Relaxed structures: Sc2GaAlO6

In Sc2GaAlO6, every O atom was replaced by S or Se. Each began in the structure of Sc2GaAlO6, and the atoms and the lattice relaxed within its symmetry.

Sc2GaAlO6 (Cm), relaxed in LDA (CP2K):
{"group": "Cm", "cell": {"a": 11.632, "b": 3.024, "c": 6.307, "beta": 106.86}, "sites": [["Al", "2a", 0.346, 0, 0.6786], ["Ga", "2a", 0.1097, 0, 0.8102], ["O", "2a", 0.0158, 0.5, 0.7768], ["O", "2a", 0.1685, 0, 0.5601], ["O", "2a", 0.2014, 0, 0.1178], ["O", "2a", 0.326, 0.5, 0.8497], ["O", "2a", 0.3372, 0.5, 0.4762], ["O", "2a", 0.4773, 0, 0.2272], ["Sc", "2a", 0.1512, 0.5, 0.3302], ["Sc", "2a", 0.367, 0.5, 0.1732]]}

Sc2GaAlS6 (Cm), relaxed in r2SCAN (VASP):
{"group": "Cm", "cell": {"a": 14.447, "b": 3.684, "c": 7.951, "beta": 106.44}, "sites": [["Al", "2a", 0.3372, 0, 0.6717], ["Ga", "2a", 0.1075, 0, 0.8107], ["S", "2a", 0.0162, 0.5, 0.7987], ["S", "2a", 0.163, 0, 0.5566], ["S", "2a", 0.2072, 0, 0.112], ["S", "2a", 0.3245, 0.5, 0.8502], ["S", "2a", 0.3427, 0.5, 0.4745], ["S", "2a", 0.4805, 0, 0.2287], ["Sc", "2a", 0.1578, 0.5, 0.3271], ["Sc", "2a", 0.3635, 0.5, 0.1698]]}

Sc2GaAlS6 (Cm), relaxed in PBEsol (Quantum ESPRESSO):
{"group": "Cm", "cell": {"a": 14.193, "b": 3.646, "c": 7.923, "beta": 106.31}, "sites": [["Al", "2a", 0.3367, 0, 0.6699], ["Ga", "2a", 0.1098, 0, 0.8103], ["S", "2a", 0.0162, 0.5, 0.8105], ["S", "2a", 0.1602, 0, 0.5499], ["S", "2a", 0.2099, 0, 0.1151], ["S", "2a", 0.3179, 0.5, 0.8487], ["S", "2a", 0.3461, 0.5, 0.4756], ["S", "2a", 0.4808, 0, 0.2264], ["Sc", "2a", 0.1593, 0.5, 0.3246], ["Sc", "2a", 0.3631, 0.5, 0.169]]}

Sc2GaAlS6 (Cm), relaxed in LDA (CP2K):
{"group": "Cm", "cell": {"a": 14.036, "b": 3.611, "c": 7.869, "beta": 106.35}, "sites": [["Al", "2a", 0.3365, 0, 0.669], ["Ga", "2a", 0.1096, 0, 0.8088], ["S", "2a", 0.0158, 0.5, 0.8148], ["S", "2a", 0.1597, 0, 0.5477], ["S", "2a", 0.2104, 0, 0.1155], ["S", "2a", 0.3171, 0.5, 0.8486], ["S", "2a", 0.3475, 0.5, 0.4761], ["S", "2a", 0.4808, 0, 0.2268], ["Sc", "2a", 0.1599, 0.5, 0.3237], ["Sc", "2a", 0.3627, 0.5, 0.169]]}

Sc2GaAlSe6 (Cm), relaxed in PBEsol (Quantum ESPRESSO):
{"group": "Cm", "cell": {"a": 14.707, "b": 3.819, "c": 8.417, "beta": 105.73}, "sites": [["Al", "2a", 0.1658, 0.5, 0.3346], ["Ga", "2a", 0.3896, 0.5, 0.1888], ["Sc", "2a", 0.1377, 0, 0.8327], ["Sc", "2a", 0.3369, 0, 0.6728], ["Se", "2a", 0.0179, 0.5, 0.7791], ["Se", "2a", 0.148, 0, 0.5242], ["Se", "2a", 0.1861, 0, 0.152], ["Se", "2a", 0.2888, 0.5, 0.8825], ["Se", "2a", 0.3436, 0.5, 0.4555], ["Se", "2a", 0.4855, 0, 0.1779]]}

Sc2GaAlSe6 (Cm), relaxed in LDA (CP2K):
{"group": "Cm", "cell": {"a": 14.47, "b": 3.785, "c": 8.388, "beta": 105.44}, "sites": [["Al", "2a", 0.1661, 0.5, 0.3364], ["Ga", "2a", 0.3886, 0.5, 0.1869], ["Sc", "2a", 0.1382, 0, 0.8335], ["Sc", "2a", 0.3357, 0, 0.67], ["Se", "2a", 0.0174, 0.5, 0.7849], ["Se", "2a", 0.1452, 0, 0.5237], ["Se", "2a", 0.1881, 0, 0.1527], ["Se", "2a", 0.2889, 0.5, 0.88], ["Se", "2a", 0.3455, 0.5, 0.4569], ["Se", "2a", 0.4862, 0, 0.175]]}
